Relaxed structures from a DFT study of Mn on Ga's site in GaAs (F-43m)

They can include metastable forms, forms that only their symmetry keeps from distorting, and reference structures, such as a clean host or a free molecule. Many lattices were held, and may come from another functional.

A supercell with the defect (32 As, 31 Ga and 1 Mn atoms, charge -1, net moment 5 μB), relaxed in r2SCAN:
64
Lattice="0 11.3437 0 -11.3437 0 0 0 0 11.3437" pbc="T T T"
Ga -5.672 -0.001 0
Mn 0 -0.001 0.001
Ga -8.509 2.834 0.029
Ga -5.672 5.671 0
Ga -0.001 5.671 0
Ga -2.835 8.509 0.029
As -9.908 1.435 1.434
As -4.244 1.416 1.415
As -1.415 4.245 1.415
As -7.08 4.264 1.418
As -9.927 7.1 1.415
As -4.262 7.081 1.419
As -7.099 9.928 1.415
As -1.434 9.91 1.434
Ga -8.509 0.028 2.835
Ga -11.316 2.834 2.835
Ga -5.668 2.831 2.832
Ga -8.513 5.675 2.832
Ga -2.832 5.667 2.832
Ga -5.676 8.512 2.832
Ga -0.029 8.508 2.835
Ga -2.835 11.315 2.835
As -1.415 1.416 4.244
As -9.927 9.928 4.244
As -7.08 1.419 4.263
As -9.924 4.264 4.263
As -4.252 4.253 4.252
As -7.091 7.092 4.252
As -1.419 7.081 4.263
As -4.262 9.925 4.262
Ga -5.672 -0.001 5.672
Ga -0.001 -0.001 5.672
Ga -8.513 2.831 5.676
Ga -2.832 2.831 5.668
Ga -5.672 5.671 5.672
Ga -0.001 5.671 5.672
Ga -8.513 8.512 5.668
Ga -2.832 8.512 5.676
As -9.927 1.416 7.098
As -4.262 1.419 7.08
As -7.091 4.253 7.091
As -1.418 4.263 7.08
As -9.924 7.081 7.08
As -4.252 7.092 7.091
As -7.08 9.925 7.08
As -1.415 9.928 7.099
Ga -2.835 0.028 8.51
Ga -5.676 2.831 8.513
Ga -0.029 2.834 8.51
Ga -8.513 5.667 8.513
Ga -2.832 5.675 8.513
Ga -11.316 8.509 8.51
Ga -5.668 8.512 8.513
Ga -8.509 11.315 8.509
As -7.099 1.416 9.927
As -1.433 1.435 9.909
As -9.927 4.245 9.927
As -4.262 4.263 9.924
As -7.08 7.081 9.924
As -1.415 7.1 9.927
As -9.909 9.91 9.909
As -4.244 9.928 9.927
Ga -2.835 2.834 11.316
Ga -8.51 8.508 11.316

A supercell with the defect (108 As, 107 Ga and 1 Mn atoms, charge -1, net moment 5 μB), relaxed in r2SCAN:
216
Lattice="0 17.0155 0 -17.0155 0 0 0 0 17.0155" pbc="T T T"
Ga -11.354 0 0
Ga -5.661 0 0
Mn 0 0 0
Ga -14.18 2.836 0.031
Ga -8.508 2.835 0
Ga -11.336 5.679 0.002
Ga 0 5.661 0
Ga -14.181 8.508 0
Ga -8.508 8.508 0
Ga -2.834 8.508 0
Ga -5.679 11.337 0.002
Ga 0 11.355 0
Ga -8.508 14.181 0
Ga -2.836 14.18 0.031
As -15.579 1.436 1.437
As -9.928 1.417 1.417
As -4.242 1.416 1.416
As -1.416 4.241 1.416
As -12.748 4.268 1.419
As -7.089 4.253 1.419
As -15.598 7.088 1.417
As -9.921 7.094 1.42
As -4.253 7.088 1.419
As -12.763 9.927 1.419
As -7.094 9.921 1.42
As -1.417 9.928 1.417
As -4.268 12.747 1.419
As -15.6 12.774 1.416
As -9.927 12.762 1.419
As -12.774 15.6 1.416
As -7.088 15.598 1.417
As -1.437 15.579 1.437
Ga -14.18 0.031 2.836
Ga -8.508 0 2.834
Ga -16.985 2.836 2.836
Ga -11.344 2.838 2.838
Ga -5.663 2.828 2.828
Ga -14.177 5.672 2.838
Ga -8.506 5.671 2.836
Ga -2.828 5.663 2.828
Ga -11.345 8.51 2.836
Ga -5.67 8.506 2.836
Ga 0 8.508 2.834
Ga -8.51 11.345 2.836
Ga -2.838 11.344 2.838
Ga -14.187 11.353 2.828
Ga -11.352 14.188 2.828
Ga -5.671 14.178 2.838
Ga -0.031 14.18 2.836
Ga -2.836 16.985 2.836
As -1.416 1.416 4.242
As -15.6 15.6 4.242
As -12.748 1.418 4.268
As -7.089 1.418 4.253
As -15.597 4.268 4.268
As -9.924 4.255 4.256
As -4.251 4.251 4.251
As -12.76 7.092 4.256
As -7.089 7.089 4.255
As -1.419 7.088 4.253
As -15.597 9.927 4.253
As -9.927 9.927 4.255
As -4.255 9.923 4.256
As -1.419 12.747 4.268
As -12.765 12.764 4.251
As -7.092 12.76 4.256
As -9.927 15.597 4.253
As -4.268 15.597 4.268
Ga -11.336 0.002 5.679
Ga 0 0 5.661
Ga -14.177 2.838 5.671
Ga -8.506 2.836 5.67
Ga -2.828 2.828 5.663
Ga -17.013 5.679 5.679
Ga -11.343 5.672 5.672
Ga -5.668 5.669 5.668
Ga -14.18 8.51 5.67
Ga -8.508 8.508 5.671
Ga -2.836 8.506 5.67
Ga -11.347 11.347 5.668
Ga -5.672 11.344 5.672
Ga -0.002 11.337 5.679
Ga -14.187 14.188 5.663
Ga -8.51 14.18 5.67
Ga -2.838 14.178 5.671
Ga -5.679 17.013 5.679
As -15.598 1.417 7.088
As -9.921 1.42 7.094
As -4.253 1.418 7.089
As -12.76 4.255 7.092
As -7.089 4.254 7.089
As -1.419 4.253 7.089
As -15.596 7.094 7.094
As -9.926 7.09 7.09
As -4.255 7.089 7.089
As -12.761 9.927 7.089
As -7.09 9.925 7.09
As -1.42 9.921 7.094
As -15.597 12.762 7.089
As -9.927 12.761 7.089
As -4.255 12.76 7.092
As -12.763 15.597 7.089
As -7.094 15.595 7.094
As -1.417 15.598 7.088
Ga -14.181 0 8.508
Ga -8.508 0 8.508
Ga -2.834 0 8.508
Ga -11.345 2.836 8.51
Ga -5.67 2.836 8.506
Ga 0 2.835 8.508
Ga -14.18 5.671 8.51
Ga -8.508 5.671 8.508
Ga -2.836 5.671 8.506
Ga -11.344 8.508 8.508
Ga -5.671 8.508 8.508
Ga 0 8.508 8.508
Ga -14.18 11.345 8.506
Ga -8.508 11.345 8.508
Ga -2.836 11.345 8.51
Ga -11.345 14.18 8.506
Ga -5.67 14.18 8.51
Ga 0 14.181 8.508
As -12.763 1.418 9.927
As -7.094 1.42 9.921
As -1.417 1.417 9.928
As -15.597 4.253 9.927
As -9.927 4.254 9.927
As -4.255 4.255 9.924
As -12.761 7.089 9.927
As -7.09 7.09 9.926
As -1.42 7.094 9.921
As -15.596 9.921 9.921
As -9.926 9.925 9.926
As -4.255 9.927 9.927
As -12.76 12.76 9.924
As -7.089 12.761 9.927
As -1.419 12.762 9.927
As -15.598 15.598 9.928
As -9.921 15.595 9.921
As -4.253 15.597 9.927
Ga -5.679 0.002 11.336
Ga -8.51 2.836 11.345
Ga -2.838 2.838 11.344
Ga -11.347 5.669 11.347
Ga -5.672 5.672 11.343
Ga -0.002 5.679 11.336
Ga -14.18 8.506 11.345
Ga -8.508 8.508 11.344
Ga -2.836 8.51 11.345
Ga -17.013 11.337 11.336
Ga -11.343 11.344 11.343
Ga -5.668 11.347 11.347
Ga -14.177 14.178 11.344
Ga -8.506 14.18 11.345
Ga -11.336 17.013 11.336
Ga 0 0 11.354
Ga -14.187 2.828 11.352
Ga -2.828 14.188 11.352
As -4.268 1.418 12.748
As -1.419 4.268 12.748
As -15.597 12.747 12.748
As -12.748 15.597 12.748
As -15.6 1.416 12.774
As -9.927 1.418 12.763
As -12.765 4.251 12.765
As -7.092 4.255 12.76
As -15.597 7.088 12.763
As -9.927 7.089 12.761
As -4.255 7.092 12.76
As -12.76 9.923 12.76
As -7.089 9.927 12.761
As -1.419 9.927 12.763
As -9.924 12.76 12.76
As -4.251 12.764 12.765
As -7.089 15.597 12.763
As -1.416 15.6 12.774
Ga -8.508 0 14.181
Ga -2.836 0.031 14.18
Ga -11.352 2.828 14.187
Ga -5.671 2.838 14.177
Ga -0.031 2.836 14.18
Ga -14.187 5.663 14.187
Ga -8.51 5.671 14.18
Ga -2.838 5.672 14.177
Ga -11.345 8.506 14.18
Ga -5.67 8.51 14.18
Ga 0 8.508 14.181
Ga -14.177 11.344 14.177
Ga -8.506 11.345 14.18
Ga -2.828 11.353 14.187
Ga -16.985 14.18 14.18
Ga -11.344 14.178 14.177
Ga -5.663 14.188 14.187
Ga -14.18 16.985 14.18
As -12.774 1.416 15.6
As -7.088 1.417 15.598
As -1.437 1.436 15.579
As -15.6 4.241 15.6
As -9.927 4.253 15.597
As -4.268 4.268 15.597
As -12.763 7.088 15.597
As -7.094 7.094 15.596
As -1.417 7.088 15.598
As -15.598 9.928 15.598
As -9.921 9.921 15.596
As -4.253 9.927 15.597
As -12.748 12.747 15.597
As -7.089 12.762 15.597
As -1.416 12.774 15.6
As -15.579 15.579 15.579
As -9.928 15.598 15.598
As -4.242 15.6 15.6
Ga -2.836 2.836 16.985
Ga -5.679 5.679 17.013
Ga -11.336 11.337 17.013
Ga -14.18 14.18 16.985

A supercell with the defect (32 As, 31 Ga and 1 Mn atoms, charge -1, net moment 5 μB), relaxed in HSE06 with r2SCAN's correction to the forces for the k-mesh:
64
Lattice="0 11.3332 0 -11.3332 0 0 0 0 11.3332" pbc="T T T"
Ga -5.667 -0.001 0
Ga -8.497 2.836 0.027
Ga -5.667 5.666 -0.001
Ga -0.001 5.666 0
Ga -2.837 8.497 0.028
Mn -11.332 11.332 0.005
As -9.885 1.448 1.446
As -4.241 1.415 1.414
As -1.415 4.241 1.414
As -7.072 4.261 1.417
As -9.918 7.093 1.414
As -4.261 7.072 1.418
As -7.092 9.919 1.414
As -1.449 9.885 1.449
Ga -8.498 0.028 2.836
Ga -11.305 2.836 2.836
Ga -5.663 2.829 2.829
Ga -8.505 5.67 2.829
Ga -2.83 5.662 2.829
Ga -5.671 8.504 2.829
Ga -0.028 8.496 2.837
Ga -2.837 11.305 2.837
As -1.414 1.415 4.24
As -4.248 4.248 4.248
As -7.085 7.085 4.248
As -9.918 9.919 4.24
As -7.072 1.418 4.26
As -9.915 4.261 4.26
As -1.418 7.072 4.261
As -4.261 9.915 4.261
Ga -5.667 0 5.667
Ga -0.001 -0.001 5.667
Ga -8.504 2.829 5.67
Ga -2.829 2.829 5.663
Ga -5.667 5.666 5.667
Ga 0 5.666 5.667
Ga -8.505 8.504 5.663
Ga -2.83 8.504 5.671
As -9.918 1.415 7.091
As -4.26 1.418 7.073
As -7.085 4.249 7.084
As -1.418 4.261 7.072
As -9.915 7.074 7.072
As -4.249 7.085 7.085
As -7.072 9.916 7.072
As -1.415 9.919 7.092
Ga -2.835 0.028 8.499
Ga -5.67 2.829 8.504
Ga -0.027 2.835 8.498
Ga -8.504 5.663 8.504
Ga -2.829 5.67 8.504
Ga -11.305 8.498 8.498
Ga -5.663 8.504 8.504
Ga -8.498 11.306 8.497
As -7.091 1.415 9.918
As -1.444 1.446 9.888
As -9.918 4.242 9.918
As -4.26 4.261 9.915
As -7.072 7.073 9.915
As -1.414 7.093 9.918
As -9.886 9.889 9.886
As -4.241 9.919 9.918
Ga -2.835 2.835 11.305
Ga -8.498 8.498 11.305

A supercell with the defect (32 As, 31 Ga and 1 Mn atoms, charge -1, net moment 5 μB), relaxed in PBEsol with r2SCAN's correction to the forces for the k-mesh:
64
Lattice="0 11.3667 0 -11.3667 0 0 0 0 11.3667" pbc="T T T"
Ga -5.684 0 0
Mn 0 0 0
Ga -8.533 2.834 0.029
Ga -5.684 5.683 0
Ga 0 5.683 0
Ga -2.835 8.532 0.029
As -9.956 1.411 1.41
As -4.251 1.419 1.418
As -7.098 4.269 1.421
As -1.418 4.252 1.418
As -9.948 7.115 1.418
As -4.268 7.099 1.421
As -7.115 9.949 1.418
As -1.41 9.957 1.41
Ga -8.533 0.028 2.835
Ga -11.338 2.834 2.835
Ga -5.68 2.836 2.837
Ga -8.53 5.687 2.837
Ga -2.837 5.679 2.837
Ga -5.688 8.53 2.837
Ga -0.029 8.532 2.835
Ga -2.835 11.338 2.835
As -7.098 1.422 4.268
As -1.418 1.419 4.251
As -9.945 4.269 4.268
As -4.26 4.261 4.26
As -7.106 7.106 4.26
As -1.421 7.099 4.268
As -9.948 9.949 4.251
As -4.268 9.946 4.268
Ga -5.684 0 5.684
Ga 0 0 5.684
Ga -8.53 2.836 5.688
Ga -2.837 2.836 5.68
Ga -5.684 5.683 5.684
Ga 0 5.683 5.684
Ga -8.53 8.53 5.68
Ga -2.837 8.53 5.688
As -9.948 1.419 7.115
As -4.268 1.422 7.098
As -7.106 4.261 7.106
As -1.421 4.269 7.098
As -9.945 7.099 7.098
As -4.26 7.106 7.106
As -7.098 9.946 7.098
As -1.418 9.949 7.115
Ga -2.835 0.028 8.533
Ga -5.688 2.836 8.53
Ga -0.029 2.834 8.533
Ga -8.53 5.679 8.53
Ga -2.837 5.687 8.53
Ga -11.338 8.532 8.533
Ga -5.68 8.53 8.53
Ga -8.533 11.338 8.533
As -7.115 1.419 9.948
As -9.948 4.252 9.948
As -4.268 4.269 9.945
As -7.098 7.099 9.945
As -1.418 7.115 9.948
As -4.251 9.949 9.948
As -1.41 1.411 9.956
As -9.956 9.956 9.956
Ga -2.835 2.834 11.338
Ga -8.533 8.532 11.338
